Relaxed structures: InGa3TeSe3

The amount of Bi in InGa3TeSe3 was varied, by putting it in place of one Se atom (site 2 of 3) in cells of 32 and 16 atoms. In each cell the atoms and the lattice relaxed.

InGa3TeSe3 (P3m1), relaxed in PBE+D3(BJ) (GPAW):
{"group": "P3m1", "cell": {"a": 3.903, "c": 16.38}, "sites": [["Ga", "1b", "1/3", "2/3", 0.1581], ["Ga", "1c", "2/3", "1/3", 0.68], ["Ga", "1c", "2/3", "1/3", 0.83], ["In", "1b", "1/3", "2/3", 0.3172], ["Se", "1b", "1/3", "2/3", 0.6111], ["Se", "1b", "1/3", "2/3", 0.8985], ["Se", "1c", "2/3", "1/3", 0.089], ["Te", "1c", "2/3", "1/3", 0.4162]]}

Bi substituting for Se (site 2 of 3) in InGa3TeSe3 (P3m1), 8.33% Bi, spin-polarized, relaxed in PBE+D3(BJ) (GPAW):
{"group": "P3m1", "cell": {"a": 7.803, "c": 16.612}, "sites": [["Bi", "1a", 0, 0, 0.0655], ["Ga", "1a", 0, 0, 0.6789], ["Ga", "1a", 0, 0, 0.8268], ["Ga", "1b", "1/3", "2/3", 0.1613], ["Ga", "3d", 0.0011, 0.5006, 0.6792], ["Ga", "3d", 0.0019, 0.501, 0.8272], ["Ga", "3d", 0.3231, 0.1615, 0.1603], ["In", "1b", "1/3", "2/3", 0.3191], ["In", "3d", 0.3371, 0.1685, 0.3176], ["Se", "1b", "1/3", "2/3", 0.6105], ["Se", "1b", "1/3", "2/3", 0.8965], ["Se", "3d", 0.3336, 0.1668, 0.6115], ["Se", "3d", 0.3344, 0.1672, 0.8942], ["Se", "3d", 0.5008, 0.0016, 0.0973], ["Te", "1a", 0, 0, 0.4179], ["Te", "3d", 0.0003, 0.5001, 0.4205]]}

Bi substituting for Se (site 2 of 3) in InGa3TeSe3 (P3m1), 16.7% Bi, relaxed in PBE+D3(BJ) (GPAW):
16
Lattice="3.8999 0 0 -1.95 3.3774 0 0 0 33.4691" pbc="T T T"
Bi 1.95 1.126 1.245
Ga 0 2.252 2.95
In 0 2.252 5.552
Te 1.95 1.126 7.206
Se 0 2.252 10.409
Ga 1.95 1.126 11.536
Ga 1.95 1.126 13.994
Se 0 2.252 15.12
Se 1.95 1.126 18.238
Ga 0 2.252 19.37
In 0 2.252 21.976
Te 1.95 1.126 23.598
Se 0 2.252 26.785
Ga 1.95 1.126 27.909
Ga 1.95 1.126 30.367
Se 0 2.252 31.499
